Crystal record: Li3Ti3Ir3Sn2Si (Imm2)

This crystal was derived from LiHfIrSn (F-43m) by replacing Hf by Ti, then replacing 33.3% of the Sn by Si in an ordered pattern.

Our DFT code relaxed the cell in r2SCAN, with our DFT code's soft PAW datasets, plane waves to 500 eV, Gaussian smearing of 0.02 eV. That geometry also served for the hybrid HSE06 (our DFT code). A copy was also relaxed with PBEsol (our DFT code).

Computing times, on virtual CPUs of a shared AMD EPYC server
Method | k-points | One run
r2SCAN (our DFT code) | 5×5×5 | 77 s on 1 CPU
PBEsol (our DFT code) | 5×5×5 | 50 s on 1 CPU
mBEEF (VASP) | 5×5×5 | not given
r2SCAN+D3(BJ)-ATM (our DFT code) | 5×5×5 | 39 s on 1 CPU
HSE06 (our DFT code) | 3×3×3 | 62 s on 1 CPU
DSH (our DFT code) | 3×3×3 | 73 s on 1 CPU
RPA@r2SCAN (VASP) | n/a | not given
One run is the wall time to compute the 12-atom cell from scratch, at fixed geometry with those k-points, plus any analysis of its bands, orbitals and charges, which differs between methods. One run of DSH (our DFT code) leaves out the run for its permittivity. The RPA's time for a cell covers about twenty starts of its program, on the primitive cell and several k-meshes, which count as one run.

Spin-orbit coupling is left out of the properties listed below, though the crystal holds Ir. A static permittivity above about 25 can be sensitive to the pseudopotential for Ti. Programs then differ by 10 to 40%, and two that agree can share an error.

data_Li3Ti3Ir3Sn2Si
_symmetry_space_group_name_H-M 'Imm2'
_symmetry_Int_Tables_number 44
_cell_length_a 4.349
_cell_length_b 13.097
_cell_length_c 6.198
_cell_angle_alpha 90
_cell_angle_beta 90
_cell_angle_gamma 90
loop_
_atom_site_label
_atom_site_fract_x
_atom_site_fract_y
_atom_site_fract_z
Li1 0 0 0.9833
Li2 0 0.3402 0.0106
Si1 0 0.5 0.2503
Sn1 0 0.1665 0.2508
Ti1 0.5 0 0.2486
Ti2 0 0.1643 0.7505
Ir1 0 0 0.5208
Ir2 0 0.3428 0.4866

Method | Band gap (eV) | Formation energy (eV/atom) | Volume per atom (Å³) | Mean static permittivity
r2SCAN | 1.22 | −0.806 | 14.71 | 30.1
HSE06 | 1.74 | n/a | n/a | n/a
PBEsol | 0.98 | −0.757 | 14.48 | n/a

In r2SCAN the gap is indirect; the valence edge is mainly Ti d and Ir d; the conduction edge is mainly Ti d.

At 0 K, r2SCAN finds no imaginary vibration at the zone centre. Its r2SCAN energy of mixing from LiTiIrSn and LiTiIrSi in the F-43m structure is +7 meV/atom. The RPA's numerical error is about 5 meV per atom in a crystal with a clear gap and 15 in one without, or at times three times that, so it doesn't resolve smaller differences. In RPA@r2SCAN (VASP), at the r2SCAN geometry, this crystal's formation energy from the elements is −0.759 eV/atom, and its energy of mixing from LiTiIrSn and LiTiIrSi in the F-43m structure is 6.2 meV/atom.